Crystal record: YCuSi (P4/nmm)

This crystal was modelled from YNiSi (P4/nmm) by replacing Ni by Cu.

We optimised the atoms and lattice with plane-wave r2SCAN, keeping the symmetry. For comparison we relaxed it with the hybrid HSE06.

Computing times, on virtual CPUs of a shared AMD EPYC server
Method | k-points | One run
r2SCAN | 9×9×6 | 35 s on 1 CPU
r2SCAN+rVV10 | 9×9×6 | 22 s on 1 CPU
HSE06 | 7×7×5 | 42 s on 4 CPUs
One run is the wall time to compute the 6-atom cell from scratch, at fixed geometry with those k-points, plus any analysis of its bands, orbitals and charges, which differs between methods.

The plasma energy is the unscreened one, from the bands' slopes on the Fermi surface, which was sampled on a fine grid of its own, and not on the k-mesh. It is not the plasmon's energy, which is shifted by transitions between bands. Among metals that have been measured, Drude fits to optical data mostly come within 10% of such values for simple and noble metals. They are up to about 40% lower for transition metals and their compounds, and lower still for strongly correlated ones. The mean over directions is a root mean square, and can be far from the value in any one direction: here the values in the basal plane and along c differ by a factor of up to 1.7. The resistivity is only the part that phonons cause in a perfect, ordered crystal, by the Boltzmann equation with harmonic phonons and no thermal expansion. In tests, half of 74 compounds measured 1.1 to 2 times r2SCAN's value, or 1.2 to 2.1 times PBEsol's, in part from their defects. A quarter measured more, carbides often several times as much, and a few about a third less than was computed. The mean over directions is the inverse of the mean conductivity, and is near a polycrystal's value. HSE06 tends to make a metal's bands too wide and its moments too large, so a GGA is often nearer to measurement.

The crystal is tetragonal (P4/nmm). Its primitive cell in JSON:
{"lattice_angstrom": [[4.0862, 0.0, 0.0], [0.0, 4.0862, 0.0], [0.0, 0.0, 6.5875]], "species": ["Si", "Si", "Cu", "Cu", "Y", "Y"], "fractional": [[0.5, 0.0, 0.7821], [0.0, 0.5, 0.2179], [0.0, 0.0, 0.0], [0.5, 0.5, 0.0], [0.5, 0.0, 0.3157], [0.0, 0.5, 0.6843]]}

Method | Formation energy (eV/atom) | Volume per atom (Å³) | Resistivity from phonons at 300 K (mean over directions), in μΩ cm | Drude plasma energy (mean over directions), in eV
r2SCAN | −0.693 | 18.33 | 35.4 | 3.02
HSE06 | −0.712 | 18.51 | n/a | n/a

It has no band gap in r2SCAN. It has none in HSE06 either.

At 0 K, r2SCAN finds no imaginary vibration in a supercell of 108 atoms.